Relaxed structures: Ta3Rh

Superlattices of Ta3Rh and Ta3Sb were built with (001) interfaces. Each has n planes of Rh and then n of Sb, and n was varied. Each stands free: its atoms and lattice relaxed, so the two kinds of layer share one in-plane lattice. The two pure crystals are given unstrained, in the same structure.

Ta6RhSb (Pm-3), 1 + 1 superlattice, relaxed in PBEsol:
{"group": "Pm-3", "cell": {"a": 5.185}, "sites": [["Rh", "1b", 0.5, 0.5, 0.5], ["Sb", "1a", 0, 0, 0], ["Ta", "6f", 0, 0.5, 0.2534]]}

Ta6RhSb (P-4m2), 2 + 2 superlattice, relaxed in PBEsol:
{"group": "P-4m2", "cell": {"a": 5.175, "c": 10.375}, "sites": [["Rh", "2g", 0, 0.5, 0.6216], ["Sb", "2g", 0, 0.5, 0.1241], ["Ta", "1b", 0.5, 0.5, 0], ["Ta", "1c", 0.5, 0.5, 0.5], ["Ta", "2f", 0.5, 0.5, 0.2581], ["Ta", "4j", 0, 0.2469, 0.3797], ["Ta", "4j", 0, 0.2526, 0.8706]]}

Ta3Sb (Pm-3n), relaxed in r2SCAN:
{"group": "Pm-3n", "cell": {"a": 5.27}, "sites": [["Sb", "2a", 0, 0, 0], ["Ta", "6c", 0, 0.5, 0.25]]}
